Relaxed structures: Ge3Si7

In Ge3Si7, one Si atom in 21 (site 2 of 7) was replaced by B or Ga. All runs used one cell of 30 atoms, in which the atoms and the lattice relaxed.

Ge3Si7 (Cm), relaxed in LDA (GPAW):
{"group": "Cm", "cell": {"a": 6.698, "b": 3.867, "c": 15.943, "beta": 98.05}, "sites": [["Ge", "2a", 0.0493, 0.5, 0.6478], ["Ge", "2a", 0.3508, 0, 0.0522], ["Ge", "2a", 0.45, 0.5, 0.8501], ["Si", "2a", 0.0999, 0, 0.2998], ["Si", "2a", 0.1494, 0, 0.4483], ["Si", "2a", 0.2012, 0.5, 0.1037], ["Si", "2a", 0.2505, 0.5, 0.2516], ["Si", "2a", 0.3004, 0, 0.9012], ["Si", "2a", 0.3997, 0.5, 0.699], ["Si", "2a", 0.4988, 0, 0.4963]]}

B substituting for Si (site 2 of 7) in Ge3Si7 (Cm), 1 in 21, relaxed in LDA (GPAW):
30
Lattice="0.0022 -6.6306 0.0007 5.745 -3.3172 0.0015 -1.9119 1.104 15.6525" pbc="T T T"
Ge 0 -4.438 0.771
Ge 3.846 -4.412 0.772
Ge 1.905 -1.1 0.77
Si 1.926 -5.521 1.607
Si 0.001 -2.221 1.606
Si 3.821 -2.207 1.623
Si 1.922 -5.524 3.94
Si 0.002 -2.215 3.94
Si 3.827 -2.21 3.962
Si 3.832 -6.624 4.73
Si 1.909 -3.32 4.729
Si 0.008 -0.005 4.716
Si 3.832 -6.621 7.073
Si 1.907 -3.322 7.072
Si 0.01 -0.006 7.062
Si -0.015 -4.432 7.848
Si 3.832 -4.402 7.849
Si 1.93 -1.115 7.849
Ge -0.188 -4.535 10.244
Ge 3.835 -4.2 10.245
Ge 2.11 -1.218 10.245
Si 1.917 -5.526 10.897
Si 0 -2.211 10.896
B 3.829 -2.211 10.934
Ge 3.836 -2.214 13.028
Ge 1.923 -5.528 13.268
Ge 0.006 -2.214 13.267
Si 3.832 -6.683 14.045
Si 1.96 -3.291 14.045
Si -0.039 0.022 14.042

Ga substituting for Si (site 2 of 7) in Ge3Si7 (Cm), 1 in 21, relaxed in LDA (GPAW):
30
Lattice="0.0021 -6.7009 0.0003 5.8061 -3.3522 0.0006 -1.9342 1.1167 15.8348" pbc="T T T"
Ge 0.003 -4.457 0.834
Ge 3.863 -4.475 0.835
Ge 1.944 -1.122 0.835
Si 3.877 -2.238 1.645
Si 1.931 -5.588 1.654
Si 0.001 -2.227 1.653
Si 1.934 -5.586 3.992
Si 0.001 -2.231 3.992
Si 3.874 -2.237 3.98
Si 3.872 -6.707 4.745
Si 1.94 -3.349 4.744
Si -0.004 0.003 4.752
Si 3.872 -6.711 7.092
Si 1.943 -3.347 7.091
Si -0.007 0.004 7.096
Si 0.013 -4.459 7.853
Si 3.87 -4.482 7.853
Si 1.923 -1.11 7.853
Ge 0.023 -4.458 10.24
Ge 3.874 -4.492 10.241
Ge 1.921 -1.109 10.24
Si 1.936 -5.584 11.054
Si 0 -2.233 11.054
Ga 3.87 -2.234 11.081
Ge 1.938 -5.586 13.453
Ge 0.003 -2.234 13.453
Ge 3.873 -2.236 13.489
Si 3.874 -6.705 14.285
Si 1.94 -3.351 14.284
Si -0.002 0.001 14.285
